Relaxed structures: Ti2TaMo2

Films of Ti2TaMo2 with (0001) faces were cut to different thicknesses. Each has the bulk's composition, and bare surfaces. Indices refer to the conventional cell of the ordered crystal (R-3m). The in-plane lattice was held at the bulk's, and all atoms relaxed.

Ti2TaMo2 (R-3m), relaxed in LDA (our DFT code):
{"group": "R-3m", "cell": {"a": 4.425, "c": 13.76}, "sites": [["Mo", "6c", 0, 0, 0.406], ["Ta", "3a", 0, 0, 0], ["Ti", "6c", 0, 0, 0.2089]]}

Ti2TaMo2 (R-3m), relaxed in SCAN+rVV10 (VASP):
{"group": "R-3m", "cell": {"a": 4.478, "c": 13.948}, "sites": [["Mo", "6c", 0, 0, 0.4064], ["Ta", "3a", 0, 0, 0], ["Ti", "6c", 0, 0, 0.2091]]}

Ti2TaMo2 (R-3m), relaxed in r2SCAN+SOC (our DFT code):
{"group": "R-3m", "cell": {"a": 4.507, "c": 13.988}, "sites": [["Mo", "6c", 0, 0, 0.4068], ["Ta", "3a", 0, 0, 0], ["Ti", "6c", 0, 0, 0.2104]]}

The (0001) surface of Ti2TaMo2 (R-3m), 4.6 Å film, relaxed in r2SCAN (our DFT code):
5
Lattice="4.5071 0 0 -2.2535 3.9033 0 0 0 16.4377" pbc="T T F"
Ti 0 0 6.612
Mo 0 2.602 7.396
Ta 2.254 1.301 8.219
Mo 0 0 9.042
Ti 0 2.602 9.826

The (0001) surface of Ti2TaMo2 (R-3m), 4.6 Å film, relaxed in PBEsol (VASP):
5
Lattice="4.4663 0 0 -2.2332 3.8679 0 0 0 16.4377" pbc="T T F"
Ti 0 0 6.604
Mo 0 2.579 7.396
Ta 2.233 1.289 8.219
Mo 0 0 9.042
Ti 0 2.579 9.833

The (0001) surface of Ti2TaMo2 (R-3m), 4.6 Å film, relaxed in LDA (our DFT code):
5
Lattice="4.4253 0 0 -2.2126 3.8324 0 0 0 16.4377" pbc="T T F"
Ti 0 0 6.618
Mo 0 2.555 7.397
Ta 2.213 1.277 8.219
Mo 0 0 9.04
Ti 0 2.555 9.819

The (0001) surface of Ti2TaMo2 (R-3m), 4.6 Å film, relaxed in SCAN+rVV10 (VASP):
5
Lattice="4.4774 0 0 -2.2387 3.8775 0 0 0 16.4377" pbc="T T F"
Ti 0 0 6.601
Mo 0 2.585 7.384
Ta 2.239 1.293 8.219
Mo 0 0 9.053
Ti 0 2.585 9.836

The (0001) surface of Ti2TaMo2 (R-3m), 4.6 Å film, relaxed in r2SCAN+SOC (our DFT code):
5
Lattice="4.5071 0 0 -2.2536 3.9033 0 0 0 16.4377" pbc="T T F"
Ti 0 0 6.611
Mo 0 2.602 7.397
Ta 2.254 1.301 8.219
Mo 0 0 9.041
Ti 0 2.602 9.826

The (0001) surface of Ti2TaMo2 (R-3m), 9.2 Å film, relaxed in r2SCAN (our DFT code):
10
Lattice="4.5071 0 0 -2.2535 3.9033 0 0 0 21.0595" pbc="T T F"
Ti 0 0 6.602
Mo 0 2.602 7.347
Ta 2.254 1.301 8.207
Mo 0 0 9.215
Ti 0 2.602 9.94
Ti 2.254 1.301 11.12
Mo 0 0 11.844
Ta 0 2.602 12.852
Mo 2.254 1.301 13.713
Ti 0 0 14.457

The (0001) surface of Ti2TaMo2 (R-3m), 9.2 Å film, relaxed in PBEsol (VASP):
10
Lattice="4.4663 0 0 -2.2332 3.8679 0 0 0 21.0595" pbc="T T F"
Ti 0 0 6.619
Mo 0 2.579 7.371
Ta 2.233 1.289 8.219
Mo 0 0 9.22
Ti 0 2.579 9.961
Ti 2.233 1.289 11.099
Mo 0 0 11.84
Ta 0 2.579 12.84
Mo 2.233 1.289 13.689
Ti 0 0 14.441

The (0001) surface of Ti2TaMo2 (R-3m), 9.2 Å film, relaxed in LDA (our DFT code):
10
Lattice="4.4253 0 0 -2.2126 3.8324 0 0 0 21.0595" pbc="T T F"
Ti 0 0 6.655
Mo 0 2.555 7.392
Ta 2.213 1.277 8.236
Mo 0 0 9.233
Ti 0 2.555 9.97
Ti 2.213 1.277 11.089
Mo 0 0 11.827
Ta 0 2.555 12.823
Mo 2.213 1.277 13.667
Ti 0 0 14.404

The (0001) surface of Ti2TaMo2 (R-3m), 9.2 Å film, relaxed in SCAN+rVV10 (VASP):
10
Lattice="4.4774 0 0 -2.2387 3.8775 0 0 0 21.0595" pbc="T T F"
Ti 0 0 6.611
Mo 0 2.585 7.354
Ta 2.239 1.293 8.214
Mo 0 0 9.22
Ti 0 2.585 9.94
Ti 2.239 1.293 11.12
Mo 0 0 11.84
Ta 0 2.585 12.845
Mo 2.239 1.293 13.706
Ti 0 0 14.448

The (0001) surface of Ti2TaMo2 (R-3m), 9.2 Å film, relaxed in r2SCAN+SOC (our DFT code):
10
Lattice="4.5071 0 0 -2.2536 3.9033 0 0 0 21.0595" pbc="T T F"
Ti 0 0 6.603
Mo 0 2.602 7.348
Ta 2.254 1.301 8.208
Mo 0 0 9.214
Ti 0 2.602 9.941
Ti 2.254 1.301 11.119
Mo 0 0 11.845
Ta 0 2.602 12.852
Mo 2.254 1.301 13.711
Ti 0 0 14.457

The (0001) surface of Ti2TaMo2 (R-3m), 13.9 Å film, relaxed in r2SCAN (our DFT code):
15
Lattice="4.5071 0 0 -2.2535 3.9033 0 0 0 25.6813" pbc="T T F"
Ti 0 0 6.583
Mo 0 2.602 7.323
Ta 2.254 1.301 8.186
Mo 0 0 9.199
Ti 0 2.602 9.899
Ti 2.254 1.301 11.103
Mo 0 0 11.81
Ta 0 2.602 12.841
Mo 2.254 1.301 13.871
Ti 0 0 14.578
Ti 0 2.602 15.782
Mo 2.254 1.301 16.482
Ta 0 0 17.496
Mo 0 2.602 18.359
Ti 2.254 1.301 19.098

The (0001) surface of Ti2TaMo2 (R-3m), 13.9 Å film, relaxed in PBEsol (VASP):
15
Lattice="4.4663 0 0 -2.2332 3.8679 0 0 0 25.6813" pbc="T T F"
Ti 0 0 6.617
Mo 0 2.579 7.364
Ta 2.233 1.289 8.214
Mo 0 0 9.218
Ti 0 2.579 9.938
Ti 2.233 1.289 11.1
Mo 0 0 11.824
Ta 0 2.579 12.841
Mo 2.233 1.289 13.858
Ti 0 0 14.581
Ti 0 2.579 15.743
Mo 2.233 1.289 16.463
Ta 0 0 17.467
Mo 0 2.579 18.317
Ti 2.233 1.289 19.065

The (0001) surface of Ti2TaMo2 (R-3m), 13.9 Å film, relaxed in LDA (our DFT code):
15
Lattice="4.4253 0 0 -2.2126 3.8324 0 0 0 25.6813" pbc="T T F"
Ti 0 0 6.672
Mo 0 2.555 7.404
Ta 2.213 1.277 8.251
Mo 0 0 9.247
Ti 0 2.555 9.968
Ti 2.213 1.277 11.111
Mo 0 0 11.834
Ta 0 2.555 12.841
Mo 2.213 1.277 13.847
Ti 0 0 14.571
Ti 0 2.555 15.714
Mo 2.213 1.277 16.435
Ta 0 0 17.43
Mo 0 2.555 18.277
Ti 2.213 1.277 19.009

The (0001) surface of Ti2TaMo2 (R-3m), 13.9 Å film, relaxed in r2SCAN+SOC (our DFT code):
15
Lattice="4.5071 0 0 -2.2536 3.9033 0 0 0 25.6813" pbc="T T F"
Ti 0 0 6.584
Mo 0 2.602 7.326
Ta 2.254 1.301 8.187
Mo 0 0 9.2
Ti 0 2.602 9.902
Ti 2.254 1.301 11.103
Mo 0 0 11.811
Ta 0 2.602 12.841
Mo 2.254 1.301 13.87
Ti 0 0 14.578
Ti 0 2.602 15.779
Mo 2.254 1.301 16.481
Ta 0 0 17.494
Mo 0 2.602 18.355
Ti 2.254 1.301 19.097
